Relaxed structures: Sc6ZrSe8

In Sc6ZrSe8, one Se atom in 16 (6-fold site) was replaced by S or Te. All runs used one cell of 30 atoms, in which the atoms and the lattice relaxed.

Sc6ZrSe8 (I4/mmm), relaxed in LDA (CP2K):
{"group": "I4/mmm", "cell": {"a": 7.503, "c": 10.629}, "sites": [["Sc", "4c", 0, 0.5, 0], ["Sc", "8f", 0.25, 0.25, 0.25], ["Se", "4d", 0, 0.5, 0.25], ["Se", "4e", 0, 0, 0.2574], ["Se", "8h", 0.2426, 0.2426, 0.5], ["Zr", "2a", 0, 0, 0]]}

S substituting for Se (6-fold site) in Sc6ZrSe8 (I4/mmm), 1 in 16, relaxed in r2SCAN (our DFT code):
{"group": "P-4m2", "cell": {"a": 7.651, "c": 10.852}, "sites": [["S", "1d", 0, 0, 0.5], ["Sc", "2e", 0, 0, 0.2665], ["Sc", "2f", 0.5, 0.5, 0.2526], ["Sc", "4h", 0.2506, 0.2506, 0], ["Sc", "4i", 0.2363, 0.2363, 0.5], ["Se", "1a", 0, 0, 0], ["Se", "1b", 0.5, 0.5, 0], ["Se", "1c", 0.5, 0.5, 0.5], ["Se", "2g", 0, 0.5, 0.4986], ["Se", "2g", 0, 0.5, 0.9886], ["Se", "8l", 0.2449, 0.2547, 0.7498], ["Zr", "2g", 0, 0.5, 0.2397]]}

S substituting for Se (6-fold site) in Sc6ZrSe8 (I4/mmm), 1 in 16, relaxed in PBEsol (our DFT code):
{"group": "P-4m2", "cell": {"a": 7.549, "c": 10.704}, "sites": [["S", "1d", 0, 0, 0.5], ["Sc", "2e", 0, 0, 0.265], ["Sc", "2f", 0.5, 0.5, 0.2521], ["Sc", "4h", 0.2506, 0.2506, 0], ["Sc", "4i", 0.2376, 0.2376, 0.5], ["Se", "1a", 0, 0, 0], ["Se", "1b", 0.5, 0.5, 0], ["Se", "1c", 0.5, 0.5, 0.5], ["Se", "2g", 0, 0.5, 0.5015], ["Se", "2g", 0, 0.5, 0.9864], ["Se", "8l", 0.2424, 0.2572, 0.7499], ["Zr", "2g", 0, 0.5, 0.2409]]}

S substituting for Se (6-fold site) in Sc6ZrSe8 (I4/mmm), 1 in 16, relaxed in optPBE-vdW (VASP):
{"group": "P-4m2", "cell": {"a": 7.699, "c": 10.917}, "sites": [["S", "1d", 0, 0, 0.5], ["Sc", "2e", 0, 0, 0.2662], ["Sc", "2f", 0.5, 0.5, 0.2526], ["Sc", "4h", 0.2506, 0.2506, 0], ["Sc", "4i", 0.2368, 0.2368, 0.5], ["Se", "1a", 0, 0, 0], ["Se", "1b", 0.5, 0.5, 0], ["Se", "1c", 0.5, 0.5, 0.5], ["Se", "2g", 0, 0.5, 0.4998], ["Se", "2g", 0, 0.5, 0.9876], ["Se", "8l", 0.2439, 0.2557, 0.7499], ["Zr", "2g", 0, 0.5, 0.2401]]}

S substituting for Se (6-fold site) in Sc6ZrSe8 (I4/mmm), 1 in 16, relaxed in HSE06 (our DFT code):
{"group": "P-4m2", "cell": {"a": 7.615, "c": 10.815}, "sites": [["S", "1d", 0, 0, 0.5], ["Sc", "2e", 0, 0, 0.2687], ["Sc", "2f", 0.5, 0.5, 0.2537], ["Sc", "4h", 0.2503, 0.2503, 0], ["Sc", "4i", 0.2333, 0.2333, 0.5], ["Se", "1a", 0, 0, 0], ["Se", "1b", 0.5, 0.5, 0], ["Se", "1c", 0.5, 0.5, 0.5], ["Se", "2g", 0, 0.5, 0.4965], ["Se", "2g", 0, 0.5, 0.9848], ["Se", "8l", 0.2447, 0.2554, 0.75], ["Zr", "2g", 0, 0.5, 0.2361]]}

S substituting for Se (6-fold site) in Sc6ZrSe8 (I4/mmm), 1 in 16, relaxed in LDA (CP2K):
{"group": "P-4m2", "cell": {"a": 7.482, "c": 10.607}, "sites": [["S", "1d", 0, 0, 0.5], ["Sc", "2e", 0, 0, 0.2651], ["Sc", "2f", 0.5, 0.5, 0.2518], ["Sc", "4h", 0.2508, 0.2508, 0], ["Sc", "4i", 0.2376, 0.2376, 0.5], ["Se", "1a", 0, 0, 0], ["Se", "1b", 0.5, 0.5, 0], ["Se", "1c", 0.5, 0.5, 0.5], ["Se", "2g", 0, 0.5, 0.5019], ["Se", "2g", 0, 0.5, 0.9868], ["Se", "8l", 0.2423, 0.2572, 0.7498], ["Zr", "2g", 0, 0.5, 0.2414]]}

Te substituting for Se (6-fold site) in Sc6ZrSe8 (I4/mmm), 1 in 16, relaxed in r2SCAN (our DFT code):
{"group": "P-4m2", "cell": {"a": 7.724, "c": 10.95}, "sites": [["Sc", "2e", 0, 0, 0.2388], ["Sc", "2f", 0.5, 0.5, 0.255], ["Sc", "4h", 0.248, 0.248, 0], ["Sc", "4i", 0.2627, 0.2627, 0.5], ["Se", "1a", 0, 0, 0], ["Se", "1b", 0.5, 0.5, 0], ["Se", "1c", 0.5, 0.5, 0.5], ["Se", "2g", 0, 0.5, 0.4985], ["Se", "2g", 0, 0.5, 0.9918], ["Se", "8l", 0.2471, 0.2536, 0.7507], ["Te", "1d", 0, 0, 0.5], ["Zr", "2g", 0, 0.5, 0.2425]]}

Te substituting for Se (6-fold site) in Sc6ZrSe8 (I4/mmm), 1 in 16, relaxed in PBEsol (our DFT code):
{"group": "P-4m2", "cell": {"a": 7.621, "c": 10.798}, "sites": [["Sc", "2e", 0, 0, 0.2383], ["Sc", "2f", 0.5, 0.5, 0.2526], ["Sc", "4h", 0.2484, 0.2484, 0], ["Sc", "4i", 0.2618, 0.2618, 0.5], ["Se", "1a", 0, 0, 0], ["Se", "1b", 0.5, 0.5, 0], ["Se", "1c", 0.5, 0.5, 0.5], ["Se", "2g", 0, 0.5, 0.5037], ["Se", "2g", 0, 0.5, 0.992], ["Se", "8l", 0.2443, 0.2561, 0.7505], ["Te", "1d", 0, 0, 0.5], ["Zr", "2g", 0, 0.5, 0.247]]}

Te substituting for Se (6-fold site) in Sc6ZrSe8 (I4/mmm), 1 in 16, relaxed in optPBE-vdW (VASP):
{"group": "P-4m2", "cell": {"a": 7.773, "c": 11.014}, "sites": [["Sc", "2e", 0, 0, 0.2385], ["Sc", "2f", 0.5, 0.5, 0.2538], ["Sc", "4h", 0.2483, 0.2483, 0], ["Sc", "4i", 0.2622, 0.2622, 0.5], ["Se", "1a", 0, 0, 0], ["Se", "1b", 0.5, 0.5, 0], ["Se", "1c", 0.5, 0.5, 0.5], ["Se", "2g", 0, 0.5, 0.5007], ["Se", "2g", 0, 0.5, 0.9919], ["Se", "8l", 0.2459, 0.2546, 0.7506], ["Te", "1d", 0, 0, 0.5], ["Zr", "2g", 0, 0.5, 0.2444]]}

Te substituting for Se (6-fold site) in Sc6ZrSe8 (I4/mmm), 1 in 16, relaxed in HSE06 (our DFT code):
{"group": "P-4m2", "cell": {"a": 7.686, "c": 10.909}, "sites": [["Sc", "2e", 0, 0, 0.2396], ["Sc", "2f", 0.5, 0.5, 0.258], ["Sc", "4h", 0.2482, 0.2482, 0], ["Sc", "4i", 0.2641, 0.2641, 0.5], ["Se", "1a", 0, 0, 0], ["Se", "1b", 0.5, 0.5, 0], ["Se", "1c", 0.5, 0.5, 0.5], ["Se", "2g", 0, 0.5, 0.495], ["Se", "2g", 0, 0.5, 0.9865], ["Se", "8l", 0.2465, 0.2539, 0.7508], ["Te", "1d", 0, 0, 0.5], ["Zr", "2g", 0, 0.5, 0.2361]]}

Te substituting for Se (6-fold site) in Sc6ZrSe8 (I4/mmm), 1 in 16, relaxed in LDA (CP2K):
{"group": "P-4m2", "cell": {"a": 7.553, "c": 10.7}, "sites": [["Sc", "2e", 0, 0, 0.2379], ["Sc", "2f", 0.5, 0.5, 0.2525], ["Sc", "4h", 0.2481, 0.2481, 0], ["Sc", "4i", 0.2619, 0.2619, 0.5], ["Se", "1a", 0, 0, 0], ["Se", "1b", 0.5, 0.5, 0], ["Se", "1c", 0.5, 0.5, 0.5], ["Se", "2g", 0, 0.5, 0.5046], ["Se", "2g", 0, 0.5, 0.9926], ["Se", "8l", 0.2442, 0.2562, 0.7505], ["Te", "1d", 0, 0, 0.5], ["Zr", "2g", 0, 0.5, 0.2481]]}
